Relaxed structures: PbS

Films of PbS with (110) faces were cut to different thicknesses. Each has the bulk's composition, and bare surfaces. The in-plane lattice was held at the bulk's, and all atoms relaxed.

The (110) surface of PbS (Fm-3m), 4.2 Å film, relaxed in PBE (Quantum ESPRESSO):
4
Lattice="4.2451 0 0 0 6.0035 0 0 0 15.1239" pbc="T T F"
Pb 1.934 2.868 6.557
S 1.934 5.87 6.853
S 4.057 2.868 8.271
Pb 4.057 5.87 8.567
